Crystal record: BeCu2GeSe4 (Ama2)

BeCu2GeSe4 was modelled from BeAg2GeSe4 (I-4) by rearranging the Ge and Ag atoms into a pattern of space group Ama2, then replacing Ag by Cu.

How was it computed?
The geometry is from PBEsol (GPAW, 550 eV cutoff) under symmetry constraints. Values from the machine-learned potential MACE-MPA-0 follow a separate relaxation.

Computing times, on virtual CPUs of a shared Intel Xeon server
Method | k-points | One run
PBEsol (GPAW) | 5×5×4 | 3.9 min on 4 CPUs
r2SCAN (VASP) | 5×5×4 | not given
r2SCAN-L (VASP) | 5×5×4 | not given
HSE06 (VASP) | 3×3×2 | not given
MACE-MPA-0 | n/a | under 1 s on 1 CPU
One run is the wall time to compute the 16-atom cell from scratch, at fixed geometry with those k-points, plus any analysis of its bands, orbitals and charges, which differs between methods.

The density of states is a broadened average over interpolated bands, and can be 20% or more from the value at the Fermi level itself.

Where are the atoms?
data_BeCu2GeSe4
_symmetry_space_group_name_H-M 'Ama2'
_symmetry_Int_Tables_number 40
_cell_length_a 7.757
_cell_length_b 7.748
_cell_length_c 10.813
_cell_angle_alpha 90
_cell_angle_beta 90
_cell_angle_gamma 90
loop_
_atom_site_label
_atom_site_fract_x
_atom_site_fract_y
_atom_site_fract_z
Be1 0.25 0.2372 0.2506
Ge1 0 0 0.0146
Cu1 0 0 0.4883
Se1 0.25 0.4942 0.3646
Se2 0.25 0.0139 0.3679
Se3 0.0116 0.2686 0.1333
Cu2 0.75 0.2382 0.2474

What does the calculation predict?
Formation energy (eV/atom): PBEsol gives −0.299, MACE-MPA-0 gives −0.330
Volume per atom (Å³): PBEsol gives 20.31, MACE-MPA-0 gives 21.04
Bulk modulus (GPa): MACE-MPA-0 gives 57
Density of states within 0.4 eV of E_F (states/eV per atom): PBEsol gives 0.36

It has no band gap in PBEsol, and the states at the Fermi level are mainly Cu d and Se p.

What is known of its stability?
At 0 K, MACE-MPA-0 finds no imaginary vibration in a supercell of 64 atoms.